Computed properties of Ba4SnSi2Ge9 (Cm)

Ba4SnSi2Ge9 was modelled from BaGe3 (I4/mmm) by replacing 25% of the Ge by Sn in an ordered pattern, then replacing 66.7% of the Sn by Si in an ordered pattern.

How was it computed?
The geometry is from PBEsol (our DFT code, 420 eV cutoff) under symmetry constraints. Values from the machine-learned potential PET-MAD-S 1.6 follow a separate relaxation.

Computing times, on virtual CPUs of a shared Intel Xeon server
Method | k-points | One run
PBEsol (our DFT code) | 5×5×5 | 4.6 min on 2 CPUs
r2SCAN (GPAW) | 5×5×5 | not given
HSE06 (our DFT code) | 5×5×5 | 3.3 min on 12 CPUs
HSE12s (our DFT code) | 5×5×5 | 3.1 min on 12 CPUs
PET-MAD-S 1.6 | n/a | under 1 s on 1 CPU
One run is the wall time to compute the 16-atom cell from scratch, at fixed geometry with those k-points, plus any analysis of its bands, orbitals and charges, which differs between methods.

What does the calculation predict?
Formation energy (eV/atom): PBEsol gives −0.364, PET-MAD-S 1.6 gives −0.324
Volume per atom (Å³): PBEsol gives 23.71, PET-MAD-S 1.6 gives 25.69
Bulk modulus (GPa): PET-MAD-S 1.6 gives 35

It has no band gap in PBEsol. It has none in HSE06 or HSE12s either.

What is known of its stability?
At 0 K, PET-MAD-S 1.6 finds no imaginary vibration at the zone centre. Its PBEsol energy of mixing from Ba4Sn3Ge9 and Ba4Si3Ge9 in the Cm structure is +6 meV/atom.

Where are the atoms?
The crystal is monoclinic (Cm). Its primitive cell in fractional coordinates:
a, b, c = 8.417, 8.417, 8.367 Å; α, β, γ = 125.36°, 125.36°, 81.11°
Ge 0.9863 0.3366 0.3285
Ge 0.0042 0.6623 0.6676
Ge 0.3366 0.9863 0.3285
Ge 0.6623 0.0042 0.6676
Ge 0.5658 0.5658 0.3353
Ge 0.4168 0.7946 0.0075
Ge 0.2219 0.2219 0.6646
Ge 0.78 0.78 0.3652
Ge 0.7946 0.4168 0.0075
Sn 0.4194 0.4194 0.6372
Si 0.5791 0.2261 0.996
Si 0.2261 0.5791 0.996
Ba 0.7546 0.2488 0.498
Ba 0.2488 0.7546 0.498
Ba 0.1728 0.1728 0.9979
Ba 0.8306 0.8306 0.0045